Computed properties of Cu2In2SSe3 (C2)

The starting structure is that of CuInSe2 (I-42d), with 1/4 of the Se replaced by S in one ordered arrangement.

VASP relaxed the cell in LDA, with PBE PAW potentials (S, Cu, Se, In_d), a 500 eV cutoff, Gaussian smearing of 0.02 eV. That geometry also served for the hybrid HSE06 (PySCF) and rSCAN (VASP). A copy was also relaxed with the machine-learned potential PET-MAD-S 1.6.

Computing times, on virtual CPUs of a shared server
Method | k-points | One run
LDA (VASP) | 6×6×6 | not given
rSCAN (VASP) | 6×6×6 | not given
HSE06 (PySCF) | 3×3×3 | 5.4 h on 1 CPU
PET-MAD-S 1.6 | n/a | under 1 s on 1 CPU
One run is the wall time to compute the 8-atom cell from scratch, at fixed geometry with those k-points, plus any analysis of its bands, orbitals and charges, which differs between methods.

The formation energy's elemental references include the S8 molecule.

Property | Method and value
Band gap (eV) | LDA gives 0.02, HSE06 gives 0.58, rSCAN gives 0.24
Formation energy (eV/atom) | LDA gives −0.453, PET-MAD-S 1.6 gives −0.579
Volume per atom (Å³) | LDA gives 22.57, PET-MAD-S 1.6 gives 23.68
Bulk modulus (GPa) | PET-MAD-S 1.6 gives 61
Highest TO phonon at Γ (cm⁻¹) | LDA gives 307, PET-MAD-S 1.6 gives 290

The LDA gap is so narrow that the bands may be crossed or inverted.

At 0 K, LDA finds no imaginary vibration at the zone centre.

{"space_group": "C2 (No. 5)", "abc_angstrom": [12.67, 5.635, 5.645], "angles": [90, 116.37, 90], "sites": [["S", "2b", 0, 0.0953, 0.5], ["Cu", "4c", 0.3817, 0.3851, 0.1473], ["Se", "2a", 0, 0.6582, 0], ["Se", "4c", 0.2502, 0.1218, 0.2121], ["In", "4c", 0.1237, 0.3663, 0.3778]]}

In has 1 S at 2.49 and 3 Se at 2.58 to 2.60 Å; Cu has 1 S at 2.23 and 3 Se at 2.38 Å.